Relaxed structures: AlAs

Films of AlAs with (110) faces were cut to different thicknesses. Each has the bulk's composition, and bare surfaces. The in-plane lattice was held at the bulk's, and all atoms relaxed.

The (110) surface of AlAs (F-43m), 16.2 Å film, relaxed in PBE (GPAW):
16
Lattice="5.7359 0 0 0 4.0559 0 0 0 27.1867" pbc="T T F"
As 4.399 0 6.264
Al 3.233 2.028 6.995
Al 5.635 0 8.423
As 1.34 2.028 8.546
As 4.247 0 10.518
Al 2.798 2.028 10.578
Al 5.664 0 12.558
As 1.363 2.028 12.599
As 4.231 0 14.588
Al 2.797 2.028 14.629
Al 5.666 0 16.608
As 1.379 2.028 16.669
As 4.208 0 18.641
Al 2.767 2.028 18.764
Al 0.365 0 20.191
As 1.531 2.028 20.922

The (110) surface of AlAs (F-43m), 22.3 Å film, relaxed in PBE (GPAW):
22
Lattice="5.7359 0 0 0 4.0559 0 0 0 33.2667" pbc="T T F"
As 4.418 0 6.264
Al 3.252 2.028 6.992
Al 5.653 0 8.423
As 1.358 2.028 8.541
As 4.265 0 10.519
Al 2.817 2.028 10.572
Al 5.681 0 12.563
As 1.38 2.028 12.589
As 4.254 0 14.601
Al 2.821 2.028 14.61
Al 5.686 0 16.633
As 1.384 2.028 16.633
As 4.254 0 18.666
Al 2.821 2.028 18.657
Al 5.681 0 20.704
As 1.38 2.028 20.677
As 4.265 0 22.747
Al 2.817 2.028 22.695
As 1.358 2.028 24.726
Al 5.653 0 24.843
Al 3.252 2.028 26.275
As 4.418 0 27.003
